Tetragonal Y2CoAl8 from first principles

Y2CoAl8 was modelled from Y2CoGa8 (P4/mmm) by replacing Ga by Al.

Method
PBE: plane-wave DFT, gave the structure
SevenNet-0: machine-learned potential, relaxed for itself

Computing times, on virtual CPUs of a shared Intel Xeon (Granite Rapids) server
Method | k-points | One run
PBE | 8×8×3 | 41 s on 1 CPU
r2SCAN+rVV10 | 8×8×3 | 52 s on 1 CPU
SevenNet-0 | n/a | under 1 s on 1 CPU
One run is the wall time to compute the 11-atom cell from scratch, at fixed geometry with those k-points, plus any analysis of its bands, orbitals and charges, which differs between methods.

The density of states is a broadened average over interpolated bands, and can be 20% or more from the value at the Fermi level itself. The properties listed below are for a state with no moment on Co.

Structure
data_Y2CoAl8
_symmetry_space_group_name_H-M 'P4/mmm'
_symmetry_Int_Tables_number 123
_cell_length_a 4.216
_cell_length_b 4.216
_cell_length_c 11.176
_cell_angle_alpha 90
_cell_angle_beta 90
_cell_angle_gamma 90
loop_
_atom_site_label
_atom_site_fract_x
_atom_site_fract_y
_atom_site_fract_z
Co1 0 0 0
Al1 0 0.5 0.1155
Al2 0 0.5 0.5
Al3 0.5 0.5 0.3055
Y1 0 0 0.3068

Properties
Formation energy (eV/atom): PBE gives −0.456, SevenNet-0 gives −0.468
Volume per atom (Å³): PBE gives 18.06, SevenNet-0 gives 18.01
Bulk modulus (GPa): PBE gives 86, SevenNet-0 gives 79
Density of states within 0.4 eV of E_F (states/eV per atom): PBE gives 0.33
Shear modulus (GPa): PBE gives 67, SevenNet-0 gives 33
Debye temperature from elasticity (K): PBE gives 526, SevenNet-0 gives 372
Highest phonon at Γ (cm⁻¹): PBE gives 381, SevenNet-0 gives 318

It has no band gap in PBE.

Stability
At 0 K, PBE finds no imaginary vibration at the zone centre, though SevenNet-0 finds it unstable, with imaginary vibration in a supercell of 44 atoms (down to 46i cm⁻¹).